Relaxed structures: RbNa4I5

Films of RbNa4I5 were cut with (100) or (110) faces. Each has the bulk's composition, and bare surfaces. Indices refer to the conventional cell of the ordered crystal (C2/m). The in-plane lattice was held at the bulk's, and all atoms relaxed.

RbNa4I5 (C2/m), relaxed in r2SCAN+rVV10:
{"group": "C2/m", "cell": {"a": 15.453, "b": 4.622, "c": 11.526, "beta": 119.58}, "sites": [["I", "2c", 0, 0, 0.5], ["I", "4i", 0.1126, 0.5, 0.8846], ["I", "4i", 0.2074, 0, 0.3192], ["Na", "4i", 0.094, 0.5, 0.3991], ["Na", "4i", 0.2024, 0, 0.7887], ["Rb", "2a", 0, 0, 0]]}

The (100) surface of RbNa4I5 (C2/m), 13.4 Å film, relaxed in HSE06:
20
Lattice="11.7157 0 0 0 4.6969 0 0 0 25.2933" pbc="T T F"
I 7.773 2.348 6.388
Na 10.855 2.348 6.961
I 1.142 0 7.46
Na 8.082 0 8.372
Rb 3.911 2.348 8.491
I 9.852 2.348 9.926
I 5.908 0 10.591
Na 0.128 0 10.731
I 2.066 2.348 11.713
Na 7.698 2.348 12.207
Na 3.924 0 13.086
I 9.556 0 13.58
Na 11.495 2.348 14.562
I 5.714 2.348 14.703
I 1.77 0 15.367
Rb 7.711 0 16.802
Na 3.54 2.348 16.921
I 10.48 2.348 17.833
Na 0.767 0 18.332
I 3.849 0 18.905

The (100) surface of RbNa4I5 (C2/m), 13.4 Å film, relaxed in PBEsol:
20
Lattice="11.5069 0 0 0 4.6297 0 0 0 25.2933" pbc="T T F"
I 7.586 2.315 6.433
Na 10.652 2.315 6.996
I 1.131 0 7.587
Na 7.94 0 8.415
Rb 3.832 2.315 8.567
I 9.663 2.315 9.938
I 5.783 0 10.618
Na 0.101 0 10.806
I 2.029 2.315 11.77
Na 7.538 2.315 12.185
Na 3.877 0 13.108
I 9.386 0 13.523
Na 11.314 2.315 14.488
I 5.632 2.315 14.675
I 1.752 0 15.355
Rb 7.583 0 16.726
Na 3.475 2.315 16.879
I 10.284 2.315 17.706
Na 0.763 0 18.298
I 3.829 0 18.86

The (100) surface of RbNa4I5 (C2/m), 13.4 Å film, relaxed in r2SCAN:
20
Lattice="11.6563 0 0 0 4.6743 0 0 0 25.2933" pbc="T T F"
I 7.672 2.337 6.408
Na 10.784 2.337 6.969
I 1.13 0 7.502
Na 8.044 0 8.4
Rb 3.921 2.337 8.479
I 9.79 2.337 9.924
I 5.881 0 10.609
Na 0.112 0 10.76
I 2.054 2.337 11.723
Na 7.654 2.337 12.207
Na 3.909 0 13.086
I 9.509 0 13.57
Na 11.451 2.337 14.533
I 5.683 2.337 14.684
I 1.773 0 15.37
Rb 7.643 0 16.815
Na 3.519 2.337 16.893
I 10.433 2.337 17.791
Na 0.779 0 18.325
I 3.891 0 18.885

The (110) surface of RbNa4I5 (C2/m), 8.8 Å film, relaxed in HSE06:
20
Lattice="8.1773 -0.0017 0 -2.6698 10.3422 0 0 0 20.9307" pbc="T T F"
I 1.984 0.813 6.32
Na 4.033 6.34 7.192
I 5.384 3.804 7.377
Rb 6.848 0.695 7.685
Na -0.101 8.816 8.037
I 1.305 6.108 8.286
Na 2.773 2.606 8.732
I 5.404 8.016 9.282
Na -1.264 5.058 9.883
I 1.349 10.292 10.294
I 0.112 2.227 10.636
Na 2.725 7.46 11.047
I 4.234 4.5 11.648
Na -1.312 9.913 12.198
I 0.157 6.41 12.644
Na 1.562 3.702 12.894
Rb 5.46 1.48 13.246
I 4.255 8.712 13.554
Na 5.606 6.177 13.739
I 2.147 1.363 14.611

The (110) surface of RbNa4I5 (C2/m), 8.8 Å film, relaxed in PBEsol:
20
Lattice="8.0612 0 0 -2.6297 10.1444 0 0 0 20.9307" pbc="T T F"
I 1.944 0.842 6.382
Na 4.021 6.276 7.206
I 5.35 3.749 7.396
Rb 6.747 0.677 7.749
Na -0.062 8.637 8.04
I 1.329 5.931 8.342
Na 2.719 2.647 8.785
I 5.371 7.885 9.357
Na -1.25 4.965 9.907
I 1.372 10.122 10.269
I 0.071 2.158 10.662
Na 2.693 7.314 11.023
I 4.134 4.395 11.574
Na -1.276 9.633 12.146
I 0.114 6.349 12.589
Na 1.505 3.642 12.89
Rb 5.387 1.459 13.181
I 4.154 8.531 13.535
Na 5.483 6.004 13.724
I 2.128 1.293 14.549

The (110) surface of RbNa4I5 (C2/m), 8.8 Å film, relaxed in r2SCAN:
20
Lattice="8.1478 0.0028 0 -2.6545 10.278 0 0 0 20.9307" pbc="T T F"
I 1.987 0.833 6.355
Na 4.044 6.348 7.182
I 5.392 3.812 7.372
Rb 6.79 0.681 7.686
Na -0.075 8.759 8.056
I 1.329 6.037 8.307
Na 2.761 2.656 8.769
I 5.414 7.984 9.321
Na -1.261 5.032 9.89
I 1.379 10.246 10.291
I 0.083 2.197 10.639
Na 2.724 7.411 11.041
I 4.196 4.462 11.61
Na -1.298 9.787 12.162
I 0.134 6.406 12.623
Na 1.537 3.684 12.874
Rb 5.475 1.487 13.245
I 4.218 8.634 13.559
Na 5.567 6.098 13.749
I 2.13 1.332 14.575

The (110) surface of RbNa4I5 (C2/m), 8.8 Å film, relaxed in r2SCAN+rVV10:
20
Lattice="8.0648 0.0069 0 -2.6222 10.1528 0 0 0 20.9307" pbc="T T F"
I 1.982 0.855 6.395
Na 4.025 6.325 7.167
I 5.368 3.8 7.376
Rb 6.699 0.671 7.692
Na -0.049 8.654 8.073
I 1.34 5.936 8.332
Na 2.737 2.683 8.805
I 5.378 7.908 9.357
Na -1.247 4.976 9.902
I 1.392 10.141 10.293
I 0.063 2.153 10.638
Na 2.701 7.318 11.029
I 4.141 4.393 11.574
Na -1.283 9.611 12.125
I 0.114 6.358 12.599
Na 1.503 3.64 12.858
Rb 5.442 1.477 13.239
I 4.151 8.501 13.555
Na 5.494 5.976 13.764
I 2.094 1.286 14.536
